Relaxed structures: MnCrGe2

Films of MnCrGe2 with (110) faces were cut to different thicknesses. Each has the bulk's composition, and bare surfaces. The in-plane lattice was held at the bulk's, and all atoms relaxed.

The (110) surface of MnCrGe2 (Fm-3m), 4.1 Å film, spin-polarized, relaxed in LDA (Quantum ESPRESSO):
8
Lattice="5.8051 0 0 0 4.1048 0 0 0 15.0525" pbc="T T F"
Ge 1.417 0 6.263
Ge 4.388 0 6.263
Mn 0 2.052 6.625
Cr 2.903 2.052 6.584
Mn 2.903 0 8.428
Cr 0 0 8.469
Ge 1.486 2.052 8.79
Ge 4.319 2.052 8.79

The (110) surface of MnCrGe2 (Fm-3m), 6.2 Å film, spin-polarized, relaxed in LDA (Quantum ESPRESSO):
12
Lattice="5.8051 0 0 0 4.1048 0 0 0 17.105" pbc="T T F"
Ge 1.431 0 6.307
Ge 4.375 0 6.307
Mn 0 2.052 6.628
Cr 2.903 2.052 6.556
Cr 0 0 8.553
Mn 2.903 0 8.553
Ge 1.481 2.052 8.553
Ge 4.324 2.052 8.553
Mn 0 2.052 10.477
Cr 2.903 2.052 10.549
Ge 1.431 0 10.798
Ge 4.375 0 10.798

The (110) surface of MnCrGe2 (Fm-3m), 8.2 Å film, spin-polarized, relaxed in LDA (Quantum ESPRESSO):
16
Lattice="5.8051 0 0 0 4.1048 0 0 0 19.1575" pbc="T T F"
Ge 1.448 0 6.314
Ge 4.357 0 6.314
Cr 2.903 2.052 6.61
Mn 0 2.052 6.668
Cr 0 0 8.459
Mn 2.903 0 8.515
Ge 1.469 2.052 8.636
Ge 4.337 2.052 8.636
Ge 1.434 0 10.522
Ge 4.371 0 10.522
Mn 0 2.052 10.642
Cr 2.903 2.052 10.698
Cr 0 0 12.547
Mn 2.903 0 12.49
Ge 1.454 2.052 12.844
Ge 4.351 2.052 12.844
